Computed properties of Ba4Ti2HfSnO12 (I4/mmm)

Ba4Ti2HfSnO12 was derived from Ba2TiSnO6 (Amm2; itself made from BaTiO3 by substitution) by replacing 50% of the Sn by Hf in an ordered pattern.

Structure relaxed by PBEsol in the program Quantum ESPRESSO. Also run on that structure: the hybrid HSE06 (VASP) and local-orbital PBE+U (SIESTA; U = 3.5 eV on Ti 3d).

Computing times, on virtual CPUs of a shared server
Method | k-points | One run
PBEsol (Quantum ESPRESSO) | 4×4×4 | 3.7 min on 8 CPUs
PBE+U (SIESTA) | 4×4×4 | not given
r2SCAN (VASP) | 4×4×4 | not given
HSE06 (VASP) | 2×2×2 | not given
One run is the wall time to compute the 20-atom cell from scratch, at fixed geometry with those k-points, plus any analysis of its bands, orbitals and charges, which differs between methods.

A machine-learned potential finds that this structure, once disturbed, distorts and gains at least 10 meV per atom.

The crystal is tetragonal (I4/mmm). Its primitive cell in extended XYZ format, in Å:
20
Lattice="4.0621 -4.0517 4.0517 -4.0621 4.0517 4.0517 -4.0621 -4.0517 4.0517" pbc="T T T"
O -4.062 -1.974 7.812
O 0 -1.963 7.812
O -6.093 0 7.812
O -2.031 0 7.812
O 0 0 5.838
O -4.062 0 5.849
O 0 -2.078 3.76
O 0 -6.141 7.812
O -2.03 -4.052 7.812
O -2.032 0 3.76
O 0 0 1.682
O 0 -4.052 5.723
Ti 0 0 7.812
Ti -4.062 0 7.812
Hf 0 0 3.76
Sn 0 -4.052 7.812
Ba 2.031 -2.026 5.786
Ba -2.031 -2.026 5.786
Ba -2.031 -2.026 9.838
Ba -2.031 2.026 5.786

At 0 K, the machine-learned potential MACE-MPA-0 finds it unstable, with imaginary vibration at the zone centre (down to 297i cm⁻¹).

Property | Method and value
Band gap (eV) | PBEsol gives 2.68, HSE06 gives 4.16, PBE+U gives 3.02
Formation energy (eV/atom) | PBEsol gives −3.039
Volume per atom (Å³) | PBEsol gives 13.34

In PBEsol the gap is indirect; the valence edge is mainly O p; the conduction edge is mainly Ti d.